Relaxed structures: IrCoNiSi6

One point defect at a time was put into IrCoNiSi6: Si vacancy (next to 1 Co, 1 Ir, 2 Ni and 6 Si); Co-on-Ir antisite; Co interstitial. The perfect cell has 36 atoms. Its lattice was held, and the atoms relaxed.

A neutral Si vacancy (next to 1 Co, 1 Ir, 2 Ni and 6 Si) in IrCoNiSi6 (Imm2), 36-atom cell, relaxed in PBEsol:
35
Lattice="3.8245 5.527 0 -3.8245 5.527 0 3.8245 0 11.5084" pbc="T T T"
Ir 0 5.546 0.022
Si -1.948 7.017 0.042
Si 1.948 7.017 0.042
Si 0 1.47 1.914
Co 1.916 2.805 1.932
Co 1.909 8.332 1.932
Si 0 9.646 1.906
Si 0 4.104 2.001
Si 0 7.018 1.97
Si 1.915 1.381 3.748
Si 1.916 4.216 3.75
Si 1.91 6.908 3.748
Si 1.908 9.743 3.75
Ni 3.824 5.568 3.767
Ni 0 5.563 3.857
Ir 1.906 2.797 5.736
Si 3.824 4.291 5.745
Ir 1.918 8.324 5.736
Si 0 4.297 5.848
Si 3.824 6.805 5.794
Si 0 6.803 5.867
Si 1.922 1.294 7.721
Co 3.824 5.523 7.682
Si 1.902 6.821 7.721
Si 1.942 4.187 7.759
Co 0 5.489 7.815
Si 1.882 9.714 7.759
Si 3.824 4.079 9.517
Si 3.824 6.913 9.507
Si 3.824 9.503 9.519
Ni 1.963 2.686 9.568
Ni 1.861 8.213 9.568
Ir 3.824 11 11.414
Si 1.943 4.005 11.493
Si 5.706 4.005 11.493

A neutral Co-on-Ir antisite in IrCoNiSi6 (Imm2), 36-atom cell, relaxed in PBEsol:
{"group": "Fmm2", "cell": {"a": 7.649, "b": 11.054, "c": 23.017}, "sites": [["Co", "4a", 0, 0, 0.0005], ["Co", "4a", 0, 0, 0.334], ["Co", "4a", 0, 0, 0.8377], ["Co", "8b", 0.25, 0.25, 0.0826], ["Ir", "4a", 0, 0, 0.4996], ["Ir", "8b", 0.25, 0.25, 0.2495], ["Ni", "4a", 0, 0, 0.1633], ["Ni", "4a", 0, 0, 0.6659], ["Ni", "8b", 0.25, 0.25, 0.4171], ["Si", "8c", 0, 0.1135, 0.7525], ["Si", "8c", 0, 0.1137, 0.2504], ["Si", "8c", 0, 0.1241, 0.9183], ["Si", "8c", 0, 0.1277, 0.0815], ["Si", "8c", 0, 0.1288, 0.4135], ["Si", "8c", 0, 0.1324, 0.5849], ["Si", "16e", 0.24, 0.1289, 0.001], ["Si", "16e", 0.2499, 0.119, 0.8364], ["Si", "16e", 0.25, 0.1225, 0.6622]]}

A neutral Co interstitial in IrCoNiSi6 (Imm2), 36-atom cell, relaxed in PBEsol:
{"group": "Fmm2", "cell": {"a": 7.649, "b": 11.054, "c": 23.017}, "sites": [["Co", "4a", 0, 0, 0.1645], ["Co", "8c", 0, 0.2472, 0.8352], ["Co", "8d", 0.2486, 0, 0.0865], ["Ir", "8c", 0, 0.2473, 0.499], ["Ir", "8d", 0.2465, 0, 0.2482], ["Ni", "8c", 0, 0.2389, 0.1663], ["Ni", "8d", 0.25, 0, 0.9156], ["Si", "8c", 0, 0.1203, 0.5859], ["Si", "8c", 0, 0.1213, 0.9138], ["Si", "8c", 0, 0.1217, 0.4125], ["Si", "8c", 0, 0.1221, 0.0818], ["Si", "8c", 0, 0.1354, 0.7514], ["Si", "8c", 0, 0.1372, 0.2557], ["Si", "16e", 0.2365, 0.1329, 0.6637], ["Si", "16e", 0.2493, 0.1137, 0.0012], ["Si", "16e", 0.2496, 0.1315, 0.3359]]}
